Relaxed structures: MgY2Sc

Films of MgY2Sc with (110) faces were cut to different thicknesses. Each has the bulk's composition, and bare surfaces. The in-plane lattice was held at the bulk's, and all atoms relaxed.

MgY2Sc (P4mm), relaxed in r2SCAN+D3(BJ)-ATM:
{"group": "P4mm", "cell": {"a": 3.594, "c": 8.681}, "sites": [["Mg", "1b", 0.5, 0.5, 0.2471], ["Sc", "1a", 0, 0, 0.4469], ["Y", "1a", 0, 0, 0.0062], ["Y", "1b", 0.5, 0.5, 0.7085]]}

The (110) surface of MgY2Sc (P4mm), 7.4 Å film, relaxed in r2SCAN:
12
Lattice="8.7407 0 0 0 5.1109 0 0 0 17.9607" pbc="T T F"
Mg 6.581 0 6.47
Y 8.697 2.555 6.467
Y 2.548 0 6.622
Sc 4.795 2.555 6.757
Y 0.036 0 8.98
Sc 4.745 0 8.98
Y 2.438 2.555 8.98
Mg 6.744 2.555 8.98
Sc 4.795 2.555 11.204
Y 2.548 0 11.339
Mg 6.581 0 11.491
Y 8.697 2.555 11.493

The (110) surface of MgY2Sc (P4mm), 7.4 Å film, relaxed in PBEsol:
12
Lattice="8.7559 0 0 0 4.9599 0 0 0 17.9607" pbc="T T F"
Y 0.025 2.48 6.541
Y 2.523 0 6.644
Mg 6.621 0 6.584
Sc 4.745 2.48 6.8
Y 0.116 0 8.98
Sc 4.665 0 8.98
Y 2.44 2.48 8.98
Mg 6.749 2.48 8.98
Sc 4.745 2.48 11.161
Y 2.523 0 11.316
Mg 6.621 0 11.377
Y 0.025 2.48 11.419

The (110) surface of MgY2Sc (P4mm), 7.4 Å film, relaxed in r2SCAN+D3(BJ)-ATM:
12
Lattice="8.6827 0 0 0 5.0824 0 0 0 17.9607" pbc="T T F"
Mg 6.536 0 6.463
Y 8.633 2.541 6.463
Y 2.532 0 6.618
Sc 4.769 2.541 6.747
Y 0.03 0 8.98
Sc 4.723 0 8.98
Y 2.427 2.541 8.98
Mg 6.696 2.541 8.98
Sc 4.769 2.541 11.213
Y 2.532 0 11.343
Mg 6.536 0 11.498
Y 8.633 2.541 11.498

The (110) surface of MgY2Sc (P4mm), 9.9 Å film, relaxed in r2SCAN:
16
Lattice="8.7407 0 0 0 5.1109 0 0 0 20.4411" pbc="T T F"
Mg 6.545 0 6.383
Y 8.655 2.555 6.44
Y 2.587 0 6.508
Sc 4.845 2.555 6.739
Y 0.001 0 8.84
Sc 4.768 0 8.917
Y 2.461 2.555 8.867
Mg 6.695 2.555 9.056
Mg 6.695 0 11.385
Sc 4.768 2.555 11.524
Y 2.461 0 11.574
Y 0.001 2.555 11.601
Sc 4.845 0 13.702
Y 2.587 2.555 13.933
Y 8.655 0 14.002
Mg 6.545 2.555 14.058

The (110) surface of MgY2Sc (P4mm), 9.9 Å film, relaxed in PBEsol:
16
Lattice="8.7559 0 0 0 4.9599 0 0 0 20.4411" pbc="T T F"
Mg 6.59 0 6.542
Y 8.739 2.48 6.54
Y 2.565 0 6.585
Sc 4.789 2.48 6.824
Y 0.076 0 8.909
Y 2.449 2.48 8.908
Sc 4.703 0 8.979
Mg 6.71 2.48 9.069
Mg 6.71 0 11.372
Y 2.449 0 11.533
Y 0.076 2.48 11.532
Sc 4.703 2.48 11.462
Sc 4.789 0 13.617
Y 8.739 0 13.901
Y 2.565 2.48 13.856
Mg 6.59 2.48 13.899

The (110) surface of MgY2Sc (P4mm), 9.9 Å film, relaxed in r2SCAN+D3(BJ)-ATM:
16
Lattice="8.6827 0 0 0 5.0824 0 0 0 20.4411" pbc="T T F"
Mg 6.5 0 6.388
Y 8.597 2.541 6.44
Y 2.572 0 6.509
Sc 4.813 2.541 6.746
Y 0.001 0 8.844
Sc 4.737 0 8.926
Y 2.443 2.541 8.873
Mg 6.652 2.541 9.06
Mg 6.652 0 11.381
Sc 4.737 2.541 11.515
Y 2.443 0 11.568
Y 0.001 2.541 11.597
Sc 4.813 0 13.695
Y 2.572 2.541 13.932
Y 8.597 0 14.001
Mg 6.5 2.541 14.053

The (110) surface of MgY2Sc (P4mm), 12.4 Å film, relaxed in r2SCAN:
20
Lattice="8.7407 0 0 0 5.1109 0 0 0 22.9215" pbc="T T F"
Mg 6.552 0 6.286
Y 2.574 0 6.46
Y 8.633 2.555 6.464
Sc 4.857 2.555 6.676
Sc 4.817 0 8.849
Y 8.698 0 8.835
Y 2.505 2.555 8.827
Mg 6.652 2.555 9.065
Y 2.527 0 11.461
Mg 6.602 0 11.461
Y 0.066 2.555 11.461
Sc 4.729 2.555 11.461
Mg 6.652 2.555 13.857
Sc 4.817 0 14.073
Y 8.698 0 14.087
Y 2.505 2.555 14.095
Sc 4.857 2.555 16.246
Y 2.574 0 16.462
Y 8.633 2.555 16.458
Mg 6.552 0 16.636

The (110) surface of MgY2Sc (P4mm), 12.4 Å film, relaxed in PBEsol:
20
Lattice="8.7559 0 0 0 4.9599 0 0 0 22.9215" pbc="T T F"
Mg 6.586 0 6.513
Y 2.563 0 6.596
Y 8.722 2.48 6.569
Sc 4.802 2.48 6.822
Y 0.06 0 8.92
Y 2.473 2.48 8.918
Sc 4.726 0 8.98
Mg 6.694 2.48 9.102
Y 2.474 0 11.461
Mg 6.656 0 11.461
Y 0.111 2.48 11.461
Sc 4.684 2.48 11.461
Mg 6.694 2.48 13.82
Sc 4.726 0 13.942
Y 0.06 0 14.001
Y 2.473 2.48 14.004
Sc 4.802 2.48 16.1
Y 2.563 0 16.326
Mg 6.586 0 16.409
Y 8.722 2.48 16.353

The (110) surface of MgY2Sc (P4mm), 12.4 Å film, relaxed in r2SCAN+D3(BJ)-ATM:
20
Lattice="8.6827 0 0 0 5.0824 0 0 0 22.9215" pbc="T T F"
Mg 6.507 0 6.294
Y 2.558 0 6.464
Y 8.576 2.541 6.471
Sc 4.824 2.541 6.686
Y 8.64 0 8.843
Y 2.488 2.541 8.836
Sc 4.787 0 8.861
Mg 6.608 2.541 9.072
Y 2.508 0 11.461
Mg 6.56 0 11.461
Y 0.066 2.541 11.461
Sc 4.698 2.541 11.461
Mg 6.608 2.541 13.849
Sc 4.787 0 14.061
Y 8.64 0 14.078
Y 2.488 2.541 14.086
Sc 4.824 2.541 16.236
Y 2.558 0 16.457
Y 8.576 2.541 16.45
Mg 6.507 0 16.627

The (110) surface of MgY2Sc (P4mm), 14.9 Å film, relaxed in r2SCAN:
24
Lattice="8.7407 0 0 0 5.1109 0 0 0 25.4019" pbc="T T F"
Mg 6.565 0 6.262
Y 8.64 2.555 6.41
Y 2.558 0 6.459
Sc 4.848 2.555 6.605
Sc 4.819 0 8.799
Y 8.699 0 8.819
Y 2.502 2.555 8.799
Mg 6.645 2.555 8.982
Y 2.548 0 11.421
Mg 6.592 0 11.42
Sc 4.801 2.555 11.459
Y 8.729 2.555 11.455
Sc 4.801 0 13.943
Y 8.729 0 13.947
Y 2.548 2.555 13.981
Mg 6.592 2.555 13.982
Mg 6.645 0 16.42
Y 2.502 0 16.603
Sc 4.819 2.555 16.603
Y 8.699 2.555 16.583
Sc 4.848 0 18.797
Y 2.558 2.555 18.943
Y 8.64 0 18.992
Mg 6.565 2.555 19.14

The (110) surface of MgY2Sc (P4mm), 14.9 Å film, relaxed in PBEsol:
24
Lattice="8.7559 0 0 0 4.9599 0 0 0 25.4019" pbc="T T F"
Mg 6.595 0 6.51
Y 2.55 0 6.601
Y 8.722 2.48 6.572
Sc 4.796 2.48 6.798
Y 0.054 0 8.938
Y 2.474 2.48 8.918
Sc 4.733 0 8.959
Mg 6.683 2.48 9.084
Y 2.509 0 11.474
Mg 6.637 0 11.471
Y 0.072 2.48 11.478
Sc 4.728 2.48 11.486
Y 0.072 0 13.924
Sc 4.728 0 13.916
Y 2.509 2.48 13.928
Mg 6.637 2.48 13.931
Mg 6.683 0 16.318
Sc 4.733 2.48 16.443
Y 2.474 0 16.484
Y 0.054 2.48 16.464
Sc 4.796 0 18.604
Y 8.722 0 18.83
Y 2.55 2.48 18.801
Mg 6.595 2.48 18.892

The (110) surface of MgY2Sc (P4mm), 14.9 Å film, relaxed in r2SCAN+D3(BJ)-ATM:
24
Lattice="8.6827 0 0 0 5.0824 0 0 0 25.4019" pbc="T T F"
Mg 6.521 0 6.281
Y 8.584 2.541 6.423
Y 2.541 0 6.474
Sc 4.815 2.541 6.621
Sc 4.787 0 8.819
Y 8.643 0 8.836
Y 2.485 2.541 8.816
Mg 6.602 2.541 8.995
Y 2.53 0 11.427
Mg 6.548 0 11.425
Sc 4.77 2.541 11.462
Y 8.671 2.541 11.46
Sc 4.77 0 13.94
Y 8.671 0 13.942
Y 2.53 2.541 13.975
Mg 6.548 2.541 13.977
Mg 6.602 0 16.407
Y 2.485 0 16.586
Sc 4.787 2.541 16.583
Y 8.643 2.541 16.566
Sc 4.815 0 18.781
Y 2.541 2.541 18.928
Y 8.584 0 18.979
Mg 6.521 2.541 19.121
